Relaxed structures: Sc3Ru2Co

Superlattices of Sc3Ru2Co and Sc3Ru2Fe were built with (010) interfaces. Each has n planes of Co and then n of Fe, and n was varied. Indices refer to the conventional cell of the ordered crystal (Cmmm). On the cubic axes of the simpler crystal in which Co and Ru aren't told apart, (010) is of the type {110}. Each stands free: its atoms and lattice relaxed, so the two kinds of layer share one in-plane lattice. The two pure crystals are given unstrained, in the same structure.

Sc6Ru4FeCo (Pmmm), 1 + 1 superlattice, spin-polarized, unstable to distortion according to a learned potential, relaxed in r2SCAN (doubtful):
{"group": "Pmmm", "cell": {"a": 3.23, "b": 4.483, "c": 13.516}, "sites": [["Co", "1d", 0.5, 0, 0.5], ["Fe", "1f", 0.5, 0.5, 0], ["Ru", "2s", 0.5, 0, 0.1632], ["Ru", "2t", 0.5, 0.5, 0.3361], ["Sc", "1a", 0, 0, 0], ["Sc", "1g", 0, 0.5, 0.5], ["Sc", "2q", 0, 0, 0.3354], ["Sc", "2r", 0, 0.5, 0.1742]]}

Sc6Ru4FeCo (Pmma), 2 + 2 superlattice, spin-polarized, relaxed in r2SCAN (doubtful):
{"group": "Pmma", "cell": {"a": 4.483, "b": 3.23, "c": 27.031}, "sites": [["Co", "2f", 0.25, 0.5, 0.1239], ["Fe", "2f", 0.25, 0.5, 0.6264], ["Ru", "2f", 0.25, 0.5, 0.2921], ["Ru", "2f", 0.25, 0.5, 0.4559], ["Ru", "2f", 0.25, 0.5, 0.7944], ["Ru", "2f", 0.25, 0.5, 0.9579], ["Sc", "2e", 0.25, 0, 0.0412], ["Sc", "2e", 0.25, 0, 0.2059], ["Sc", "2e", 0.25, 0, 0.3736], ["Sc", "2e", 0.25, 0, 0.5393], ["Sc", "2e", 0.25, 0, 0.7136], ["Sc", "2e", 0.25, 0, 0.8764]]}

Sc3Ru2Fe (Cmmm), spin-polarized, unstable to distortion according to a learned potential, relaxed in r2SCAN:
{"group": "Cmmm", "cell": {"a": 4.476, "b": 13.623, "c": 3.266}, "sites": [["Fe", "2c", 0, 0.5, 0.5], ["Ru", "4j", 0, 0.1625, 0.5], ["Sc", "2a", 0, 0, 0], ["Sc", "4i", 0, 0.3275, 0]]}
